Relaxed structures: BaSrCrO4

Films of BaSrCrO4 were cut with (010), (100) or (110) faces. Each has the bulk's composition, and bare surfaces. Indices refer to the conventional cell of the ordered crystal (P21/m). The in-plane lattice was held at the bulk's, and all atoms relaxed.

BaSrCrO4 (P21/m), spin-polarized, relaxed in r2SCAN+rVV10:
{"group": "P2_1/m", "cell": {"a": 5.843, "b": 5.786, "c": 7.262, "beta": 109.08}, "sites": [["Ba", "2e", 0.2066, 0.75, 0.4298], ["Cr", "2e", 0.2554, 0.25, 0.1901], ["O", "2e", 0.0682, 0.25, 0.3387], ["O", "2e", 0.0891, 0.25, 0.9416], ["O", "4f", 0.4631, 0.0167, 0.2413], ["Sr", "2e", 0.302, 0.75, 0.9614]]}

The (100) surface of BaSrCrO4 (P21/m), 11.1 Å film, spin-polarized, relaxed in HSE06:
28
Lattice="5.9329 0 0 0 7.2077 0 0 0 23.6803" pbc="T T F"
O 0.011 4.248 6.743
O 2.955 4.248 6.743
Sr 1.483 5.943 7.348
Cr 4.45 4.352 7.608
Ba 1.483 2.679 8.185
O 4.45 5.833 8.594
O 4.45 2.97 8.789
O 1.483 0.328 9.295
O 1.483 4.701 9.634
Ba 4.45 0.779 10.199
Cr 1.483 6.221 10.476
Sr 4.45 4.489 10.725
O 0.121 6.231 11.588
O 2.845 6.231 11.588
O 3.088 2.521 12.092
O 5.811 2.521 12.092
Sr 1.483 4.264 12.956
Cr 4.45 2.531 13.204
Ba 1.483 0.765 13.481
O 4.45 4.051 14.047
O 4.45 1.216 14.386
O 1.483 5.782 14.891
O 1.483 2.919 15.087
Ba 4.45 6.073 15.495
Cr 1.483 4.4 16.073
Sr 4.45 2.809 16.332
O 2.977 4.504 16.937
O 5.922 4.504 16.937

The (100) surface of BaSrCrO4 (P21/m), 11.1 Å film, spin-polarized, relaxed in PBEsol:
28
Lattice="5.7679 0 0 0 7.1721 0 0 0 23.6803" pbc="T T F"
O 0.034 4.247 6.719
O 2.85 4.247 6.719
Sr 1.442 5.96 7.409
Cr 4.326 4.346 7.603
Ba 1.442 2.66 8.171
O 4.326 5.841 8.575
O 4.326 2.938 8.754
O 1.442 0.366 9.363
O 1.442 4.678 9.616
Ba 4.326 0.779 10.219
Cr 1.442 6.184 10.5
Sr 4.326 4.448 10.687
O 0.096 6.176 11.641
O 2.788 6.176 11.641
O 2.98 2.533 12.039
O 5.672 2.533 12.039
Sr 1.442 4.261 12.993
Cr 4.326 2.525 13.18
Ba 1.442 0.758 13.462
O 4.326 4.031 14.064
O 4.326 1.171 14.317
O 1.442 5.771 14.927
O 1.442 2.868 15.106
Ba 4.326 6.049 15.509
Cr 1.442 4.363 16.077
Sr 4.326 2.748 16.271
O 2.917 4.462 16.962
O 5.734 4.462 16.962

The (100) surface of BaSrCrO4 (P21/m), 11.1 Å film, spin-polarized, relaxed in r2SCAN:
28
Lattice="5.8524 0 0 0 7.2598 0 0 0 23.6803" pbc="T T F"
O 0.029 4.281 6.723
O 2.897 4.281 6.723
Sr 1.463 6.003 7.382
Cr 4.389 4.386 7.596
Ba 1.463 2.694 8.199
O 4.389 5.889 8.573
O 4.389 2.986 8.77
O 1.463 0.342 9.341
O 1.463 4.736 9.659
Ba 4.389 0.786 10.201
Cr 1.463 6.265 10.509
Sr 4.389 4.515 10.709
O 0.101 6.269 11.632
O 2.826 6.269 11.632
O 3.027 2.547 12.049
O 5.752 2.547 12.049
Sr 1.463 4.3 12.972
Cr 4.389 2.55 13.171
Ba 1.463 0.77 13.479
O 4.389 4.08 14.022
O 4.389 1.214 14.339
O 1.463 5.829 14.91
O 1.463 2.926 15.107
Ba 4.389 6.121 15.481
Cr 1.463 4.429 16.084
Sr 4.389 2.812 16.298
O 2.955 4.534 16.957
O 5.824 4.534 16.957

The (110) surface of BaSrCrO4 (P21/m), 8.0 Å film, spin-polarized, relaxed in HSE06:
28
Lattice="7.2077 -0.0007 0 -1.8885 8.1568 0 0 0 20.7306" pbc="T T F"
O 0.183 0.966 6.518
O 4.889 3.029 6.617
Sr 0.1 3.254 7.023
Ba 4.7 0.431 7.128
Cr 0.804 0.397 8.048
O 0.405 7.635 8.145
Cr 4.41 3.589 8.198
O 3.031 4.599 8.618
O 5.932 4.282 8.838
O 4.664 7.9 8.823
O 0.916 1.974 8.925
O 4.283 2.025 9.04
Ba 0.837 5.67 9.808
Sr 4.43 6.005 10.271
Sr 6.21 1.873 10.46
Ba 2.595 2.209 10.923
O -0.852 5.854 11.691
O 2.515 5.905 11.805
O 4.707 3.597 11.892
O 4.086 8.135 11.908
O 0.401 3.28 12.113
Cr -0.978 4.29 12.533
O 3.027 0.244 12.585
Cr 2.627 7.482 12.682
Ba -1.268 7.448 13.603
Sr 3.331 4.625 13.708
O 5.75 4.849 14.114
O 3.248 6.913 14.213

The (110) surface of BaSrCrO4 (P21/m), 8.0 Å film, spin-polarized, relaxed in PBEsol:
28
Lattice="7.1721 0 0 -1.8785 8.0218 0 0 0 20.7306" pbc="T T F"
O 0.167 0.955 6.531
O 4.893 2.97 6.632
Sr 0.109 3.237 7.037
Ba 4.712 0.397 7.135
Cr 0.819 0.403 8.062
O 0.428 7.505 8.139
Cr 4.384 3.522 8.215
O 3.004 4.536 8.628
O 4.646 7.785 8.85
O 0.924 1.99 8.93
O 5.909 4.214 8.873
O 4.245 1.953 9.04
Ba 0.835 5.564 9.809
Sr 4.408 5.897 10.288
Sr 6.18 1.852 10.442
Ba 2.58 2.185 10.922
O -0.83 5.796 11.691
O 2.491 5.759 11.801
O 4.679 3.535 11.858
O 4.063 7.986 11.881
O 0.411 3.213 12.102
Cr -0.969 4.227 12.515
O 2.988 0.244 12.592
Cr 2.596 7.346 12.668
Ba -1.297 7.352 13.595
Sr 3.307 4.512 13.693
O 5.695 4.779 14.098
O 3.248 6.795 14.2

The (110) surface of BaSrCrO4 (P21/m), 8.0 Å film, spin-polarized, relaxed in r2SCAN:
28
Lattice="7.2598 0.0007 0 -1.9007 8.0839 0 0 0 20.7306" pbc="T T F"
O 0.184 0.962 6.505
O 4.937 3.004 6.598
Sr 0.095 3.264 7.006
Ba 4.752 0.388 7.118
Cr 0.82 0.412 8.047
O 0.42 7.574 8.139
Cr 4.44 3.553 8.188
O 3.054 4.575 8.608
O 4.719 7.84 8.838
O 0.928 2.004 8.915
O 5.966 4.244 8.854
O 4.303 1.984 9.027
Ba 0.846 5.608 9.815
Sr 4.466 5.939 10.287
Sr 6.251 1.871 10.443
Ba 2.611 2.202 10.916
O -0.846 5.826 11.704
O 2.529 5.805 11.815
O 4.751 3.566 11.877
O 4.098 8.054 11.893
O 0.403 3.234 12.123
Cr -0.982 4.256 12.543
O 3.038 0.236 12.592
Cr 2.638 7.398 12.684
Ba -1.294 7.422 13.612
Sr 3.363 4.545 13.725
O 5.78 4.806 14.133
O 3.273 6.847 14.226

The (110) surface of BaSrCrO4 (P21/m), 8.0 Å film, spin-polarized, relaxed in r2SCAN+rVV10:
28
Lattice="7.2612 -0.0035 0 -1.9057 7.9996 0 0 0 20.7306" pbc="T T F"
O 0.191 0.954 6.514
O 4.944 2.969 6.596
Sr 0.093 3.258 7.005
Ba 4.771 0.35 7.131
Cr 0.834 0.417 8.055
O 0.428 7.496 8.148
Cr 4.434 3.515 8.18
O 3.053 4.545 8.593
O 0.935 2.015 8.914
O 5.959 4.198 8.861
O 4.734 7.761 8.854
O 4.296 1.949 9.022
Ba 0.843 5.54 9.822
Sr 4.464 5.865 10.301
Sr 6.251 1.857 10.43
Ba 2.611 2.185 10.909
O -0.842 5.776 11.708
O 2.518 5.71 11.817
O 4.756 3.524 11.87
O 4.075 7.96 11.876
O 0.401 3.18 12.138
O 3.025 0.229 12.583
Cr -0.981 4.21 12.55
Cr 2.62 7.308 12.676
Ba -1.317 7.375 13.6
Sr 3.361 4.467 13.726
O 5.771 4.753 14.135
O 3.262 6.771 14.217
